Crystal record: BaMnIrAs2 (I-4m2)

This crystal was derived from BaMnCoAs2 (I-4m2; itself made from BaFe2As2 by substitution) by replacing Co by Ir.

PBE: plane-wave DFT (GPAW), gave the structure
SevenNet-0: machine-learned potential, relaxed for itself
r2SCAN: meta-GGA DFT (VASP), at the PBE geometry
LDA: plane-wave DFT (VASP), relaxed for itself

Computing times, on virtual CPUs of a shared server
Method | k-points | One run
PBE (GPAW) | 10×10×10 | 7.3 min on 8 CPUs
LDA (VASP) | 10×10×10 | not given
r2SCAN (VASP) | 10×10×10 | not given
SevenNet-0 | n/a | under 1 s on 1 CPU
One run is the wall time to compute the 5-atom cell from scratch, at fixed geometry with those k-points, plus any analysis of its bands, orbitals and charges, which differs between methods.

The density of states is a broadened average over interpolated bands, and can be 20% or more from the value at the Fermi level itself. The formation energy's elemental references include antiferromagnetic fcc Mn. The spins were started parallel, and another order may lie lower.

data_BaMnIrAs2
_symmetry_space_group_name_H-M 'I-4m2'
_symmetry_Int_Tables_number 119
_cell_length_a 4.007
_cell_length_b 4.007
_cell_length_c 13.424
_cell_angle_alpha 90
_cell_angle_beta 90
_cell_angle_gamma 90
loop_
_atom_site_label
_atom_site_fract_x
_atom_site_fract_y
_atom_site_fract_z
Mn1 0 0.5 0.25
Ir1 0.5 0 0.25
As1 0 0 0.3586
Ba1 0 0 0

Property | Method and value
Formation energy (eV/atom) | PBE gives −0.601, SevenNet-0 gives −0.631
Spin moment per atom (μB) | PBE gives 0.50, r2SCAN gives 0.62, LDA gives 0.12
Volume per atom (Å³) | PBE gives 21.55, SevenNet-0 gives 21.88
Bulk modulus (GPa) | SevenNet-0 gives 55
Density of states at E_F (states/eV per atom) | PBE gives 0.52, r2SCAN gives 0.58, LDA gives 0.76

It has no band gap in PBE, and the states at the Fermi level are mainly Mn d and Ir d.

At 0 K, SevenNet-0 finds no imaginary vibration in a supercell of 20 atoms.